Relaxed structures: Y2IrPd3Ga4

In Y2IrPd3Ga4, one Ga atom in 12 (site 2 of 3) was replaced by Al, Si or Zn. All runs used one cell of 30 atoms, in which the atoms and the lattice relaxed.

Y2IrPd3Ga4 (started in P-4m2), relaxed in PBEsol (doubtful: it relaxed to a cell whose proportions differ from the given one's by over 8%):
{"group": "C222", "cell": {"a": 5.817, "b": 5.819, "c": 10.522}, "sites": [["Ga", "2c", 0, 0.5, 0.5], ["Ga", "2d", 0, 0, 0.5], ["Ga", "4k", 0.25, 0.25, 0.1311], ["Ir", "2a", 0, 0, 0], ["Pd", "2b", 0, 0.5, 0], ["Pd", "4k", 0.25, 0.25, 0.3624], ["Y", "4k", 0.25, 0.25, 0.759]]}

Al substituting for Ga (site 2 of 3) in Y2IrPd3Ga4 (P-4m2), 1 in 12, relaxed in r2SCAN:
{"group": "C222", "cell": {"a": 5.894, "b": 17.689, "c": 10.439}, "sites": [["Al", "2d", 0, 0, 0.5], ["Ga", "2c", 0, 0.5, 0.5], ["Ga", "4h", 0, 0.165, 0.5], ["Ga", "4h", 0, 0.3346, 0.5], ["Ga", "4k", 0.25, 0.25, 0.8682], ["Ga", "8l", 0.2496, 0.0839, 0.1288], ["Ir", "2a", 0, 0, 0], ["Ir", "4g", 0, 0.3327, 0], ["Pd", "2b", 0, 0.5, 0], ["Pd", "4g", 0, 0.1675, 0], ["Pd", "4k", 0.25, 0.25, 0.6334], ["Pd", "8l", 0.2479, 0.082, 0.3634], ["Y", "4k", 0.25, 0.25, 0.2444], ["Y", "8l", 0.2497, 0.4167, 0.7599]]}

Al substituting for Ga (site 2 of 3) in Y2IrPd3Ga4 (P-4m2), 1 in 12, relaxed in PBEsol (doubtful: it relaxed to a cell whose proportions differ from the given one's by over 8%):
{"group": "C222", "cell": {"a": 5.811, "b": 17.443, "c": 10.543}, "sites": [["Al", "2d", 0, 0, 0.5], ["Ga", "2c", 0, 0.5, 0.5], ["Ga", "4h", 0, 0.1656, 0.5], ["Ga", "4h", 0, 0.3343, 0.5], ["Ga", "4k", 0.25, 0.25, 0.8674], ["Ga", "8l", 0.2496, 0.0837, 0.1306], ["Ir", "2a", 0, 0, 0], ["Ir", "4g", 0, 0.3329, 0], ["Pd", "2b", 0, 0.5, 0], ["Pd", "4g", 0, 0.1673, 0], ["Pd", "4k", 0.25, 0.25, 0.6362], ["Pd", "8l", 0.2478, 0.0822, 0.3619], ["Y", "4k", 0.25, 0.25, 0.2425], ["Y", "8l", 0.2496, 0.4166, 0.7612]]}

Al substituting for Ga (site 2 of 3) in Y2IrPd3Ga4 (P-4m2), 1 in 12, relaxed in HSE06:
{"group": "C222", "cell": {"a": 5.864, "b": 17.593, "c": 10.595}, "sites": [["Al", "2d", 0, 0, 0.5], ["Ga", "2c", 0, 0.5, 0.5], ["Ga", "4h", 0, 0.1658, 0.5], ["Ga", "4h", 0, 0.3345, 0.5], ["Ga", "4k", 0.25, 0.25, 0.87], ["Ga", "8l", 0.2496, 0.0838, 0.1281], ["Ir", "2a", 0, 0, 0], ["Ir", "4g", 0, 0.3329, 0], ["Pd", "2b", 0, 0.5, 0], ["Pd", "4g", 0, 0.1673, 0], ["Pd", "4k", 0.25, 0.25, 0.6368], ["Pd", "8l", 0.2462, 0.0818, 0.3615], ["Y", "4k", 0.25, 0.25, 0.2419], ["Y", "8l", 0.2492, 0.4166, 0.7618]]}

Si substituting for Ga (site 2 of 3) in Y2IrPd3Ga4 (P-4m2), 1 in 12, relaxed in r2SCAN:
{"group": "C222", "cell": {"a": 5.942, "b": 17.834, "c": 10.215}, "sites": [["Ga", "2c", 0, 0.5, 0.5], ["Ga", "4h", 0, 0.1672, 0.5], ["Ga", "4h", 0, 0.3356, 0.5], ["Ga", "4k", 0.25, 0.25, 0.8695], ["Ga", "8l", 0.2492, 0.4165, 0.1303], ["Ir", "2a", 0, 0, 0], ["Ir", "4g", 0, 0.3331, 0], ["Pd", "2b", 0, 0.5, 0], ["Pd", "4g", 0, 0.1666, 0], ["Pd", "4k", 0.25, 0.25, 0.6316], ["Pd", "8l", 0.2407, 0.0803, 0.3691], ["Si", "2d", 0, 0, 0.5], ["Y", "4k", 0.25, 0.25, 0.2447], ["Y", "8l", 0.2498, 0.4168, 0.7539]]}

Si substituting for Ga (site 2 of 3) in Y2IrPd3Ga4 (P-4m2), 1 in 12, relaxed in PBEsol (doubtful: it relaxed to a cell whose proportions differ from the given one's by over 8%):
{"group": "C222", "cell": {"a": 5.883, "b": 17.663, "c": 10.229}, "sites": [["Ga", "2c", 0, 0.5, 0.5], ["Ga", "4h", 0, 0.1674, 0.5], ["Ga", "4h", 0, 0.3355, 0.5], ["Ga", "4k", 0.25, 0.25, 0.8686], ["Ga", "8l", 0.2492, 0.4166, 0.1318], ["Ir", "2a", 0, 0, 0], ["Ir", "4g", 0, 0.3332, 0], ["Pd", "2b", 0, 0.5, 0], ["Pd", "4g", 0, 0.1665, 0], ["Pd", "4k", 0.25, 0.25, 0.6328], ["Pd", "8l", 0.2402, 0.0803, 0.3686], ["Si", "2d", 0, 0, 0.5], ["Y", "4k", 0.25, 0.25, 0.2437], ["Y", "8l", 0.2496, 0.4168, 0.7546]]}

Si substituting for Ga (site 2 of 3) in Y2IrPd3Ga4 (P-4m2), 1 in 12, relaxed in HSE06:
{"group": "C222", "cell": {"a": 5.945, "b": 17.842, "c": 10.235}, "sites": [["Ga", "2c", 0, 0.5, 0.5], ["Ga", "4h", 0, 0.1667, 0.5], ["Ga", "4h", 0, 0.3362, 0.5], ["Ga", "4k", 0.25, 0.25, 0.8697], ["Ga", "8l", 0.249, 0.4163, 0.129], ["Ir", "2a", 0, 0, 0], ["Ir", "4g", 0, 0.3328, 0], ["Pd", "2b", 0, 0.5, 0], ["Pd", "4g", 0, 0.1668, 0], ["Pd", "4k", 0.25, 0.25, 0.6311], ["Pd", "8l", 0.2401, 0.0798, 0.3683], ["Si", "2d", 0, 0, 0.5], ["Y", "4k", 0.25, 0.25, 0.2442], ["Y", "8l", 0.25, 0.083, 0.7544]]}

Zn substituting for Ga (site 2 of 3) in Y2IrPd3Ga4 (P-4m2), 1 in 12, relaxed in r2SCAN:
{"group": "C222", "cell": {"a": 5.883, "b": 17.651, "c": 10.474}, "sites": [["Ga", "2c", 0, 0.5, 0.5], ["Ga", "4h", 0, 0.1644, 0.5], ["Ga", "4h", 0, 0.3343, 0.5], ["Ga", "4k", 0.25, 0.25, 0.8682], ["Ga", "8l", 0.2493, 0.0838, 0.1287], ["Ir", "2a", 0, 0, 0], ["Ir", "4g", 0, 0.3328, 0], ["Pd", "2b", 0, 0.5, 0], ["Pd", "4g", 0, 0.1675, 0], ["Pd", "4k", 0.25, 0.25, 0.6338], ["Pd", "8l", 0.2487, 0.4172, 0.3619], ["Y", "4k", 0.25, 0.25, 0.244], ["Y", "8l", 0.2492, 0.4165, 0.7605], ["Zn", "2d", 0, 0, 0.5]]}

Zn substituting for Ga (site 2 of 3) in Y2IrPd3Ga4 (P-4m2), 1 in 12, relaxed in PBEsol (doubtful: it relaxed to a cell whose proportions differ from the given one's by over 8%):
{"group": "C222", "cell": {"a": 5.802, "b": 17.42, "c": 10.56}, "sites": [["Ga", "2c", 0, 0.5, 0.5], ["Ga", "4h", 0, 0.1637, 0.5], ["Ga", "4h", 0, 0.3347, 0.5], ["Ga", "4k", 0.25, 0.25, 0.866], ["Ga", "8l", 0.2495, 0.084, 0.1298], ["Ir", "2a", 0, 0, 0], ["Ir", "4g", 0, 0.3324, 0], ["Pd", "2b", 0, 0.5, 0], ["Pd", "4g", 0, 0.1678, 0], ["Pd", "4k", 0.25, 0.25, 0.6347], ["Pd", "8l", 0.2477, 0.4174, 0.3597], ["Y", "4k", 0.25, 0.25, 0.2439], ["Y", "8l", 0.25, 0.0833, 0.7614], ["Zn", "2d", 0, 0, 0.5]]}

Zn substituting for Ga (site 2 of 3) in Y2IrPd3Ga4 (P-4m2), 1 in 12, relaxed in HSE06:
{"group": "C222", "cell": {"a": 5.864, "b": 17.601, "c": 10.592}, "sites": [["Ga", "2c", 0, 0.5, 0.5], ["Ga", "4h", 0, 0.1648, 0.5], ["Ga", "4h", 0, 0.3339, 0.5], ["Ga", "4k", 0.25, 0.25, 0.8697], ["Ga", "8l", 0.2492, 0.0837, 0.1278], ["Ir", "2a", 0, 0, 0], ["Ir", "4g", 0, 0.3329, 0], ["Pd", "2b", 0, 0.5, 0], ["Pd", "4g", 0, 0.1674, 0], ["Pd", "4k", 0.25, 0.25, 0.6365], ["Pd", "8l", 0.2477, 0.4166, 0.3598], ["Y", "4k", 0.25, 0.25, 0.2421], ["Y", "8l", 0.2488, 0.4164, 0.7623], ["Zn", "2d", 0, 0, 0.5]]}
